Relaxed structures: TaIr8

In TaIr8, every Ta atom was replaced by Zr or Hf. Each began in the structure of TaIr8, and the atoms and the lattice relaxed within its symmetry.

TaIr8 (I4/mmm), relaxed in PBEsol (VASP):
{"group": "I4/mmm", "cell": {"a": 8.189, "c": 3.86}, "sites": [["Ir", "8h", 0.1651, 0.1651, 0.5], ["Ir", "8i", 0, 0.333, 0], ["Ta", "2a", 0, 0, 0]]}

TaIr8 (I4/mmm), relaxed in SG4 (VASP):
{"group": "I4/mmm", "cell": {"a": 8.184, "c": 3.858}, "sites": [["Ir", "8h", 0.1652, 0.1652, 0.5], ["Ir", "8i", 0, 0.3331, 0], ["Ta", "2a", 0, 0, 0]]}

ZrIr8 (I4/mmm), relaxed in PBEsol (VASP):
{"group": "I4/mmm", "cell": {"a": 8.245, "c": 3.881}, "sites": [["Ir", "8h", 0.1696, 0.1696, 0.5], ["Ir", "8i", 0, 0.3342, 0], ["Zr", "2a", 0, 0, 0]]}

ZrIr8 (I4/mmm), relaxed in SG4 (VASP):
{"group": "I4/mmm", "cell": {"a": 8.239, "c": 3.878}, "sites": [["Ir", "8h", 0.1697, 0.1697, 0.5], ["Ir", "8i", 0, 0.3342, 0], ["Zr", "2a", 0, 0, 0]]}

HfIr8 (I4/mmm), relaxed in PBEsol (VASP):
{"group": "I4/mmm", "cell": {"a": 8.228, "c": 3.877}, "sites": [["Hf", "2a", 0, 0, 0], ["Ir", "8h", 0.1689, 0.1689, 0.5], ["Ir", "8i", 0, 0.3337, 0]]}

HfIr8 (I4/mmm), relaxed in SG4 (VASP):
{"group": "I4/mmm", "cell": {"a": 8.223, "c": 3.874}, "sites": [["Hf", "2a", 0, 0, 0], ["Ir", "8h", 0.169, 0.169, 0.5], ["Ir", "8i", 0, 0.3338, 0]]}
